Relaxed structures: LaIrAl2

In LaIrAl2, one Ir atom in 16 was replaced by Co or Ni. All runs used one cell of 64 atoms, in which the atoms and the lattice relaxed.

LaIrAl2 (R3m), relaxed in r2SCAN+rVV10:
{"group": "R3m", "cell": {"a": 4.356, "c": 15.912}, "sites": [["Al", "3a", 0, 0, 0.1972], ["Al", "3a", 0, 0, 0.4697], ["Ir", "3a", 0, 0, 0.8158], ["La", "3a", 0, 0, 0.9998]]}

LaIrAl2 (R3m), relaxed in HSEsol:
{"group": "R3m", "cell": {"a": 4.345, "c": 15.695}, "sites": [["Al", "3a", 0, 0, 0.1973], ["Al", "3a", 0, 0, 0.4697], ["Ir", "3a", 0, 0, 0.816], ["La", "3a", 0, 0, 0.9995]]}

Co substituting for Ir in LaIrAl2 (R3m), 1 in 16, relaxed in r2SCAN:
{"group": "R3m", "cell": {"a": 17.434, "c": 15.989}, "sites": [["Al", "3a", 0, 0, 0.5309], ["Al", "3a", 0, 0, 0.8054], ["Al", "9b", 0.001, 0.5005, 0.8036], ["Al", "9b", 0.0811, 0.1622, 0.1945], ["Al", "9b", 0.0832, 0.1664, 0.4703], ["Al", "9b", 0.1649, 0.0824, 0.1363], ["Al", "9b", 0.1667, 0.0833, 0.8647], ["Al", "9b", 0.1669, 0.3337, 0.8623], ["Al", "18c", 0.0833, 0.4163, 0.1972], ["Al", "18c", 0.0833, 0.4163, 0.47], ["Co", "3a", 0, 0, 0.1748], ["Ir", "9b", 0.0003, 0.5001, 0.1839], ["Ir", "9b", 0.0835, 0.1671, 0.8501], ["Ir", "9b", 0.167, 0.0835, 0.5172], ["Ir", "18c", 0, 0.2494, 0.1843], ["La", "3a", 0, 0, 0.0039], ["La", "9b", 0.0024, 0.5012, 0.9999], ["La", "9b", 0.0834, 0.1668, 0.6674], ["La", "9b", 0.1677, 0.0839, 0.3341], ["La", "18c", 0.0003, 0.2499, 0.0007]]}

Co substituting for Ir in LaIrAl2 (R3m), 1 in 16, relaxed in PBEsol:
{"group": "R3m", "cell": {"a": 17.401, "c": 15.6}, "sites": [["Al", "3a", 0, 0, 0.5324], ["Al", "3a", 0, 0, 0.8037], ["Al", "9b", 0.0008, 0.5004, 0.8013], ["Al", "9b", 0.081, 0.162, 0.1951], ["Al", "9b", 0.0831, 0.1663, 0.4682], ["Al", "9b", 0.1654, 0.0827, 0.1336], ["Al", "9b", 0.1667, 0.0833, 0.867], ["Al", "9b", 0.1668, 0.3336, 0.8638], ["Al", "18c", 0.0833, 0.4164, 0.1989], ["Al", "18c", 0.0835, 0.4163, 0.4678], ["Co", "3a", 0, 0, 0.1747], ["Ir", "9b", 0.0003, 0.5002, 0.1848], ["Ir", "9b", 0.0836, 0.1671, 0.8514], ["Ir", "9b", 0.167, 0.0835, 0.5179], ["Ir", "18c", 0.0001, 0.2494, 0.1853], ["La", "3a", 0, 0, 0.0042], ["La", "9b", 0.0028, 0.5014, 0.9995], ["La", "9b", 0.0833, 0.1666, 0.6673], ["La", "9b", 0.1673, 0.0837, 0.3335], ["La", "18c", 0.0005, 0.2503, 0.0005]]}

Co substituting for Ir in LaIrAl2 (R3m), 1 in 16, relaxed in r2SCAN+rVV10:
{"group": "R3m", "cell": {"a": 17.401, "c": 15.894}, "sites": [["Al", "3a", 0, 0, 0.5311], ["Al", "3a", 0, 0, 0.8049], ["Al", "9b", 0.001, 0.5005, 0.803], ["Al", "9b", 0.0811, 0.1621, 0.1945], ["Al", "9b", 0.0832, 0.1664, 0.4698], ["Al", "9b", 0.1649, 0.0825, 0.1357], ["Al", "9b", 0.1667, 0.0833, 0.865], ["Al", "9b", 0.1669, 0.3337, 0.8624], ["Al", "18c", 0.0833, 0.4163, 0.1974], ["Al", "18c", 0.0833, 0.4163, 0.4695], ["Co", "3a", 0, 0, 0.1753], ["Ir", "9b", 0.0003, 0.5001, 0.1844], ["Ir", "9b", 0.0836, 0.1671, 0.8507], ["Ir", "9b", 0.167, 0.0835, 0.5177], ["Ir", "18c", 0.0001, 0.2494, 0.1848], ["La", "3a", 0, 0, 0.0036], ["La", "9b", 0.0024, 0.5012, 0.9997], ["La", "9b", 0.0834, 0.1667, 0.6672], ["La", "9b", 0.1676, 0.0838, 0.3339], ["La", "18c", 0.0003, 0.25, 0.0005]]}

Co substituting for Ir in LaIrAl2 (R3m), 1 in 16, relaxed in HSEsol:
{"group": "R3m", "cell": {"a": 17.36, "c": 15.669}, "sites": [["Al", "3a", 0, 0, 0.5312], ["Al", "3a", 0, 0, 0.8059], ["Al", "9b", 0.001, 0.5005, 0.8029], ["Al", "9b", 0.081, 0.162, 0.1942], ["Al", "9b", 0.0831, 0.1662, 0.4697], ["Al", "9b", 0.1657, 0.0829, 0.1356], ["Al", "9b", 0.1666, 0.0833, 0.8658], ["Al", "9b", 0.1668, 0.3335, 0.8627], ["Al", "18c", 0.0832, 0.4163, 0.1973], ["Al", "18c", 0.0835, 0.4163, 0.4694], ["Co", "3a", 0, 0, 0.1727], ["Ir", "9b", 0.0003, 0.5002, 0.1842], ["Ir", "9b", 0.0836, 0.1671, 0.8506], ["Ir", "9b", 0.167, 0.0835, 0.5173], ["Ir", "18c", 0, 0.2493, 0.1845], ["La", "3a", 0, 0, 0.0065], ["La", "9b", 0.0028, 0.5014, 0.9998], ["La", "9b", 0.0834, 0.1668, 0.6675], ["La", "9b", 0.1679, 0.0839, 0.3341], ["La", "18c", 0.0004, 0.2503, 0.0007]]}

Co substituting for Ir in LaIrAl2 (R3m), 1 in 16, relaxed in HSE06:
{"group": "R3m", "cell": {"a": 17.443, "c": 15.853}, "sites": [["Al", "3a", 0, 0, 0.5309], ["Al", "3a", 0, 0, 0.806], ["Al", "9b", 0.001, 0.5005, 0.8034], ["Al", "9b", 0.0811, 0.1622, 0.1943], ["Al", "9b", 0.0832, 0.1663, 0.47], ["Al", "9b", 0.1655, 0.0828, 0.1362], ["Al", "9b", 0.1666, 0.0833, 0.8651], ["Al", "9b", 0.1668, 0.3336, 0.8624], ["Al", "18c", 0.0832, 0.4163, 0.197], ["Al", "18c", 0.0834, 0.4163, 0.4698], ["Co", "3a", 0, 0, 0.1736], ["Ir", "9b", 0.0003, 0.5001, 0.1839], ["Ir", "9b", 0.0836, 0.1671, 0.8502], ["Ir", "9b", 0.167, 0.0835, 0.5171], ["Ir", "18c", 0, 0.2493, 0.1841], ["La", "3a", 0, 0, 0.006], ["La", "9b", 0.0025, 0.5013, 0], ["La", "9b", 0.0834, 0.1669, 0.6675], ["La", "9b", 0.1679, 0.084, 0.3344], ["La", "18c", 0.0003, 0.2501, 0.0007]]}

Ni substituting for Ir in LaIrAl2 (R3m), 1 in 16, relaxed in r2SCAN:
{"group": "R3m", "cell": {"a": 17.424, "c": 16.031}, "sites": [["Al", "3a", 0, 0, 0.5313], ["Al", "3a", 0, 0, 0.8027], ["Al", "9b", 0.0015, 0.5007, 0.8042], ["Al", "9b", 0.0813, 0.1627, 0.1964], ["Al", "9b", 0.0833, 0.1666, 0.4707], ["Al", "9b", 0.1648, 0.0824, 0.1356], ["Al", "9b", 0.1668, 0.3337, 0.8622], ["Al", "9b", 0.1669, 0.0834, 0.8633], ["Al", "18c", 0.0827, 0.416, 0.4698], ["Al", "18c", 0.083, 0.416, 0.1975], ["Ir", "9b", 0.0002, 0.5001, 0.1836], ["Ir", "9b", 0.0834, 0.1668, 0.8502], ["Ir", "9b", 0.167, 0.0835, 0.5175], ["Ir", "18c", 0.0843, 0.4176, 0.8504], ["La", "3a", 0, 0, 0.9988], ["La", "9b", 0.0018, 0.5009, 0.0002], ["La", "9b", 0.0836, 0.1672, 0.6671], ["La", "9b", 0.1686, 0.0843, 0.3352], ["La", "18c", 0.0002, 0.2494, 0.0002], ["Ni", "3a", 0, 0, 0.1811]]}

Ni substituting for Ir in LaIrAl2 (R3m), 1 in 16, relaxed in PBEsol:
{"group": "R3m", "cell": {"a": 17.394, "c": 15.634}, "sites": [["Al", "3a", 0, 0, 0.5332], ["Al", "3a", 0, 0, 0.8006], ["Al", "9b", 0.0014, 0.5007, 0.802], ["Al", "9b", 0.0812, 0.1624, 0.1972], ["Al", "9b", 0.0832, 0.1663, 0.4686], ["Al", "9b", 0.1651, 0.0825, 0.1332], ["Al", "9b", 0.1668, 0.3336, 0.8634], ["Al", "9b", 0.1668, 0.0834, 0.865], ["Al", "18c", 0.0828, 0.4159, 0.4675], ["Al", "18c", 0.083, 0.416, 0.1991], ["Ir", "9b", 0.0003, 0.5001, 0.1846], ["Ir", "9b", 0.0834, 0.1668, 0.8513], ["Ir", "9b", 0.167, 0.0835, 0.5185], ["Ir", "18c", 0, 0.249, 0.1848], ["La", "3a", 0, 0, 0.999], ["La", "9b", 0.0022, 0.5011, 0], ["La", "9b", 0.0836, 0.1673, 0.6671], ["La", "9b", 0.1687, 0.0844, 0.3348], ["La", "18c", 0.0003, 0.2496, 0], ["Ni", "3a", 0, 0, 0.1818]]}

Ni substituting for Ir in LaIrAl2 (R3m), 1 in 16, relaxed in r2SCAN+rVV10:
{"group": "R3m", "cell": {"a": 17.392, "c": 15.932}, "sites": [["Al", "3a", 0, 0, 0.5316], ["Al", "3a", 0, 0, 0.8022], ["Al", "9b", 0.0015, 0.5007, 0.8036], ["Al", "9b", 0.0813, 0.1625, 0.1964], ["Al", "9b", 0.0833, 0.1665, 0.4702], ["Al", "9b", 0.1648, 0.0824, 0.135], ["Al", "9b", 0.1668, 0.3337, 0.8622], ["Al", "9b", 0.1668, 0.0834, 0.8634], ["Al", "18c", 0.0828, 0.416, 0.4692], ["Al", "18c", 0.083, 0.416, 0.1977], ["Ir", "9b", 0.0002, 0.5001, 0.1841], ["Ir", "9b", 0.0834, 0.1668, 0.8508], ["Ir", "9b", 0.167, 0.0835, 0.5181], ["Ir", "18c", 0.0843, 0.4176, 0.851], ["La", "3a", 0, 0, 0.9989], ["La", "9b", 0.0019, 0.501, 0.0001], ["La", "9b", 0.0836, 0.1672, 0.667], ["La", "9b", 0.1687, 0.0843, 0.335], ["La", "18c", 0.0002, 0.2495, 0.0001], ["Ni", "3a", 0, 0, 0.1816]]}

Ni substituting for Ir in LaIrAl2 (R3m), 1 in 16, relaxed in HSEsol:
{"group": "R3m", "cell": {"a": 17.355, "c": 15.707}, "sites": [["Al", "3a", 0, 0, 0.5325], ["Al", "3a", 0, 0, 0.802], ["Al", "9b", 0.0014, 0.5007, 0.8038], ["Al", "9b", 0.0814, 0.1627, 0.1959], ["Al", "9b", 0.0832, 0.1664, 0.4706], ["Al", "9b", 0.1655, 0.0827, 0.1346], ["Al", "9b", 0.1668, 0.0834, 0.8636], ["Al", "9b", 0.1668, 0.3336, 0.8621], ["Al", "18c", 0.0827, 0.4158, 0.4692], ["Al", "18c", 0.0829, 0.4158, 0.198], ["Ir", "9b", 0.0003, 0.5001, 0.1838], ["Ir", "9b", 0.0834, 0.1668, 0.8505], ["Ir", "9b", 0.1671, 0.0835, 0.5178], ["Ir", "18c", 0.0845, 0.4178, 0.8506], ["La", "3a", 0, 0, 0.999], ["La", "9b", 0.0022, 0.5011, 0.0004], ["La", "9b", 0.0837, 0.1674, 0.6675], ["La", "9b", 0.169, 0.0845, 0.3357], ["La", "18c", 0.0002, 0.2495, 0.0001], ["Ni", "3a", 0, 0, 0.1807]]}

Ni substituting for Ir in LaIrAl2 (R3m), 1 in 16, relaxed in HSE06:
{"group": "R3m", "cell": {"a": 17.436, "c": 15.893}, "sites": [["Al", "3a", 0, 0, 0.5319], ["Al", "3a", 0, 0, 0.8023], ["Al", "9b", 0.0014, 0.5007, 0.8041], ["Al", "9b", 0.0815, 0.1631, 0.1961], ["Al", "9b", 0.0833, 0.1665, 0.4709], ["Al", "9b", 0.1655, 0.0828, 0.1351], ["Al", "9b", 0.1668, 0.3336, 0.862], ["Al", "9b", 0.1668, 0.0834, 0.8632], ["Al", "18c", 0.0826, 0.4159, 0.4696], ["Al", "18c", 0.083, 0.4159, 0.1977], ["Ir", "9b", 0.0002, 0.5001, 0.1835], ["Ir", "9b", 0.0834, 0.1667, 0.8503], ["Ir", "9b", 0.167, 0.0835, 0.5174], ["Ir", "18c", 0.0844, 0.4176, 0.8502], ["La", "3a", 0, 0, 0.9989], ["La", "9b", 0.002, 0.501, 0.0005], ["La", "9b", 0.0836, 0.1673, 0.6676], ["La", "9b", 0.1689, 0.0845, 0.3358], ["La", "18c", 0.0002, 0.2495, 0.0001], ["Ni", "3a", 0, 0, 0.1811]]}
